Relaxed structures: Al2AsSb

Biaxial strain was applied to Al2AsSb in the (0001) plane. Positive strain is tensile. Indices refer to the conventional cell of the ordered crystal (R3m). On the cubic axes of the simpler crystal in which As and Sb aren't told apart, (0001) is of the type {111}. The atoms and the rest of the lattice relaxed, so that the only stress is the imposed one.

Al2AsSb (R3m), relaxed in LDA (VASP):
{"group": "R3m", "cell": {"a": 4.162, "c": 20.437}, "sites": [["Al", "3a", 0, 0, 0.5057], ["Al", "3a", 0, 0, 0.9947], ["As", "3a", 0, 0, 0.6255], ["Sb", "3a", 0, 0, 0.1241]]}

Al2AsSb (R3m), -1.5% biaxial strain in the (0001) plane, relaxed in LDA (VASP):
{"group": "R3m", "cell": {"a": 4.1, "c": 20.61}, "sites": [["Al", "3a", 0, 0, 0.5064], ["Al", "3a", 0, 0, 0.9952], ["As", "3a", 0, 0, 0.6251], ["Sb", "3a", 0, 0, 0.1234]]}

Al2AsSb (R3m), -0.75% biaxial strain in the (0001) plane, relaxed in LDA (VASP):
{"group": "R3m", "cell": {"a": 4.131, "c": 20.523}, "sites": [["Al", "3a", 0, 0, 0.506], ["Al", "3a", 0, 0, 0.9949], ["As", "3a", 0, 0, 0.6253], ["Sb", "3a", 0, 0, 0.1237]]}

Al2AsSb (R3m), +0.75% biaxial strain in the (0001) plane, relaxed in LDA (VASP):
{"group": "R3m", "cell": {"a": 4.194, "c": 20.353}, "sites": [["Al", "3a", 0, 0, 0.0055], ["Al", "3a", 0, 0, 0.4947], ["As", "3a", 0, 0, 0.3743], ["Sb", "3a", 0, 0, 0.8755]]}

Al2AsSb (R3m), +1.5% biaxial strain in the (0001) plane, relaxed in LDA (VASP):
{"group": "R3m", "cell": {"a": 4.225, "c": 20.271}, "sites": [["Al", "3a", 0, 0, 0.505], ["Al", "3a", 0, 0, 0.9942], ["As", "3a", 0, 0, 0.6259], ["Sb", "3a", 0, 0, 0.1249]]}

Al2AsSb (R3m), +1.5% biaxial strain in the (0001) plane, other dimensions held, relaxed in LDA (VASP):
{"group": "R3m", "cell": {"a": 4.225, "c": 20.437}, "sites": [["Al", "3a", 0, 0, 0.5052], ["Al", "3a", 0, 0, 0.9945], ["As", "3a", 0, 0, 0.6257], ["Sb", "3a", 0, 0, 0.1247]]}
